Relaxed structures: PbS

In PbS, a fraction x of the S atoms was replaced by Se. Every composition used one cell of 12 atoms with 6 of these sites, and the atoms and the lattice relaxed.

PbS (P63/mmc), relaxed in r2SCAN (VASP):
{"group": "P6_3/mmc", "cell": {"a": 4.123, "c": 7.335}, "sites": [["Pb", "2a", 0, 0, 0], ["S", "2c", "1/3", "2/3", 0.25]]}

PbS (P63/mmc), relaxed in SOGGA (VASP):
{"group": "P6_3/mmc", "cell": {"a": 4.035, "c": 7.259}, "sites": [["Pb", "2a", 0, 0, 0], ["S", "2c", "1/3", "2/3", 0.25]]}

PbS (P63/mmc), relaxed in HSE06 (VASP):
{"group": "P6_3/mmc", "cell": {"a": 4.12, "c": 7.318}, "sites": [["Pb", "2a", 0, 0, 0], ["S", "2d", "1/3", "2/3", 0.75]]}

PbS (P63/mmc), relaxed in r2SCAN0 (VASP):
{"group": "P6_3/mmc", "cell": {"a": 4.106, "c": 7.31}, "sites": [["Pb", "2a", 0, 0, 0], ["S", "2d", "1/3", "2/3", 0.75]]}

PbS (P63/mmc), relaxed in LDA (SIESTA):
{"group": "P6_3/mmc", "cell": {"a": 4.045, "c": 7.272}, "sites": [["Pb", "2a", 0, 0, 0], ["S", "2d", "1/3", "2/3", 0.75]]}

Pb6SeS5 (P-62m), relaxed in PBEsol (VASP):
{"group": "P-62m", "cell": {"a": 7.084, "c": 7.308}, "sites": [["Pb", "6i", 0, 0.3404, 0.2474], ["S", "2d", "1/3", "2/3", 0.5], ["S", "3f", 0, 0.6719, 0], ["Se", "1b", 0, 0, 0.5]]}

Pb6SeS5 (P-62m), relaxed in HSE06 (VASP):
{"group": "P-62m", "cell": {"a": 7.179, "c": 7.355}, "sites": [["Pb", "6i", 0, 0.6602, 0.2524], ["S", "2c", "1/3", "2/3", 0], ["S", "3g", 0, 0.3291, 0.5], ["Se", "1a", 0, 0, 0]]}

Pb6SeS5 (P-62m), relaxed in r2SCAN0 (VASP):
{"group": "P-62m", "cell": {"a": 7.154, "c": 7.346}, "sites": [["Pb", "6i", 0, 0.3397, 0.2476], ["S", "2d", "1/3", "2/3", 0.5], ["S", "3f", 0, 0.6709, 0], ["Se", "1b", 0, 0, 0.5]]}

Pb3Se2S (Cmcm), relaxed in PBEsol (VASP):
{"group": "Cmcm", "cell": {"a": 12.508, "b": 7.209, "c": 7.404}, "sites": [["Pb", "4a", 0, 0, 0], ["Pb", "8e", 0.1594, 0.5, 0], ["S", "4c", 0, 0.3287, 0.75], ["Se", "8g", 0.1695, 0.1638, 0.25]]}

Pb3Se2S (Cmcm), relaxed in SOGGA (VASP):
{"group": "Cmcm", "cell": {"a": 12.424, "b": 7.159, "c": 7.39}, "sites": [["Pb", "4a", 0, 0, 0], ["Pb", "8e", 0.1591, 0.5, 0], ["S", "4c", 0, 0.3282, 0.75], ["Se", "8g", 0.1698, 0.1636, 0.25]]}

Pb3Se2S (Cmcm), relaxed in HSE06 (VASP):
{"group": "Cmcm", "cell": {"a": 12.67, "b": 7.306, "c": 7.467}, "sites": [["Pb", "4a", 0, 0, 0], ["Pb", "8e", 0.16, 0.5, 0], ["S", "4c", 0, 0.3296, 0.75], ["Se", "8g", 0.169, 0.1643, 0.25]]}

Pb3Se2S (Cmcm), relaxed in r2SCAN0 (VASP):
{"group": "Cmcm", "cell": {"a": 12.622, "b": 7.281, "c": 7.482}, "sites": [["Pb", "4a", 0, 0, 0], ["Pb", "8e", 0.1604, 0.5, 0], ["S", "4c", 0, 0.3297, 0.75], ["Se", "8g", 0.1689, 0.1644, 0.25]]}

Pb3Se2S (Cmcm), relaxed in LDA (SIESTA):
{"group": "Cmcm", "cell": {"a": 12.432, "b": 7.168, "c": 7.422}, "sites": [["Pb", "4a", 0, 0, 0], ["Pb", "8e", 0.1589, 0.5, 0], ["S", "4c", 0, 0.3281, 0.75], ["Se", "8g", 0.1696, 0.1637, 0.25]]}

Pb6Se5S (P-62m), relaxed in PBEsol (VASP):
{"group": "P-62m", "cell": {"a": 7.258, "c": 7.443}, "sites": [["Pb", "6i", 0, 0.3259, 0.2527], ["S", "1b", 0, 0, 0.5], ["Se", "2d", "1/3", "2/3", 0.5], ["Se", "3f", 0, 0.6613, 0]]}

Pb6Se5S (P-62m), relaxed in HSE06 (VASP):
{"group": "P-62m", "cell": {"a": 7.352, "c": 7.507}, "sites": [["Pb", "6i", 0, 0.6734, 0.2475], ["S", "1a", 0, 0, 0], ["Se", "2c", "1/3", "2/3", 0], ["Se", "3g", 0, 0.3378, 0.5]]}

Pb6Se5S (P-62m), relaxed in r2SCAN0 (VASP):
{"group": "P-62m", "cell": {"a": 7.335, "c": 7.418}, "sites": [["Pb", "6i", 0, 0.6731, 0.2475], ["S", "1a", 0, 0, 0], ["Se", "2c", "1/3", "2/3", 0], ["Se", "3g", 0, 0.3373, 0.5]]}

PbSe (P63/mmc), relaxed in r2SCAN (VASP):
{"group": "P6_3/mmc", "cell": {"a": 4.274, "c": 7.558}, "sites": [["Pb", "2a", 0, 0, 0], ["Se", "2c", "1/3", "2/3", 0.25]]}

PbSe (P63/mmc), relaxed in HSE06 (VASP):
{"group": "P6_3/mmc", "cell": {"a": 4.269, "c": 7.547}, "sites": [["Pb", "2a", 0, 0, 0], ["Se", "2c", "1/3", "2/3", 0.25]]}
